Computed properties of Li2GeN2 (I4/mmm)

Li2GeN2 was modelled from Li2CN2 (I4/mmm) by replacing C by Ge.

The geometry is from PBEsol (Quantum ESPRESSO, 40 Ry cutoff) under symmetry constraints. Single-point runs followed with G0W0@PBE (VASP). Values from the machine-learned potential PET-MAD-S 1.6 and r2SCAN (VASP) follow a separate relaxation.

Computing times, on virtual CPUs of a shared server
Method | k-points | One run
PBEsol (Quantum ESPRESSO) | 7×7×7 | 49 s on 1 CPU
r2SCAN (VASP) | 7×7×7 | not given
HSE06 (VASP) | 4×4×4 | not given
G0W0@PBE (VASP) | 3×3×3 | not given
PET-MAD-S 1.6 | n/a | under 1 s on 1 CPU
One run is the wall time to compute the 5-atom cell from scratch, at fixed geometry with those k-points, plus any analysis of its bands, orbitals and charges, which differs between methods.

The G0W0@PBE k-mesh misses a band edge, which was reached by a step of 0.21 eV along the PBEsol bands.

The crystal is tetragonal (I4/mmm). Its primitive cell in fractional coordinates:
a, b, c = 3.723, 3.723, 5.81 Å; α, β, γ = 108.69°, 71.31°, 90°
Li 0.25 0.25 0.5
Li 0.75 0.75 0.5
Ge 0 0 0
N 0.1631 0.8369 0.6738
N 0.8369 0.1631 0.3262

Li has 4 N at 2.07 Å.

Property | Method and value
Band gap (eV) | PBEsol gives 1.10, G0W0@PBE gives 2.61, r2SCAN gives 1.53
Formation energy (eV/atom) | PBEsol gives −0.165, PET-MAD-S 1.6 gives −0.223, r2SCAN gives −0.230
Volume per atom (Å³) | PBEsol gives 14.35, PET-MAD-S 1.6 gives 14.64, r2SCAN gives 14.45
Mean static permittivity | PBEsol gives 6.4
Bulk modulus (GPa) | PET-MAD-S 1.6 gives 45
Harmonic-mean electron mass (m_e) | PBEsol gives 0.415, r2SCAN gives 0.456
Harmonic-mean hole mass (m_e) | PBEsol gives 1.11, r2SCAN gives 1.12
Mean electronic permittivity | PBEsol gives 4.37

In PBEsol the gap is indirect; the valence edge is mainly N p. Local-orbital PBE in the program GPAW disagrees on the harmonic-mean electron mass, giving 0.574 m_e.

At 0 K, PBEsol finds almost no stiffness against one strain.